Relaxed structures: TiNbMoSi6

Biaxial strain was applied to TiNbMoSi6 in the (001) plane. Positive strain is tensile. Indices refer to the conventional cell of the ordered crystal (P2). The atoms and the rest of the lattice relaxed, so that the only stress is the imposed one.

TiNbMoSi6 (P2), -1.2% biaxial strain in the (001) plane, relaxed in PBEsol (VASP):
{"group": "P2", "cell": {"a": 4.635, "b": 6.415, "c": 4.702, "beta": 119.33}, "sites": [["Mo", "1c", 0.5, 0.1674, 0], ["Nb", "1d", 0.5, 0.8309, 0.5], ["Si", "2e", 0.1613, 0.1693, 0.3263], ["Si", "2e", 0.1624, 0.8333, 0.8397], ["Si", "2e", 0.3131, 0.4973, 0.1546], ["Ti", "1b", 0, 0.502, 0.5]]}

TiNbMoSi6 (P2), +1.2% biaxial strain in the (001) plane, relaxed in PBEsol (VASP):
{"group": "P2", "cell": {"a": 4.695, "b": 6.571, "c": 4.707, "beta": 119.33}, "sites": [["Mo", "1d", 0.5, 0.1681, 0.5], ["Nb", "1b", 0, 0.8317, 0.5], ["Si", "2e", 0.1564, 0.4962, 0.3124], ["Si", "2e", 0.1656, 0.1689, 0.8369], ["Si", "2e", 0.3237, 0.8345, 0.1619], ["Ti", "1c", 0.5, 0.501, 0]]}

TiNbMoSi6 (P2), +2.4% biaxial strain in the (001) plane, relaxed in PBEsol (VASP):
{"group": "P2", "cell": {"a": 4.694, "b": 6.649, "c": 4.705, "beta": 118.52}, "sites": [["Mo", "1d", 0.5, 0.1685, 0.5], ["Nb", "1b", 0, 0.8321, 0.5], ["Si", "2e", 0.1552, 0.4957, 0.3119], ["Si", "2e", 0.1658, 0.1686, 0.836], ["Si", "2e", 0.3243, 0.8351, 0.1617], ["Ti", "1c", 0.5, 0.5004, 0]]}

TiNbMoSi6 (P2), +2.4% biaxial strain in the (001) plane, other dimensions held, relaxed in PBEsol (VASP):
{"group": "P2", "cell": {"a": 4.725, "b": 6.649, "c": 4.739, "beta": 118.98}, "sites": [["Mo", "1d", 0.5, 0.1684, 0.5], ["Nb", "1b", 0, 0.8318, 0.5], ["Si", "2e", 0.1557, 0.4958, 0.3117], ["Si", "2e", 0.1656, 0.1686, 0.8361], ["Si", "2e", 0.324, 0.8351, 0.162], ["Ti", "1c", 0.5, 0.5008, 0]]}
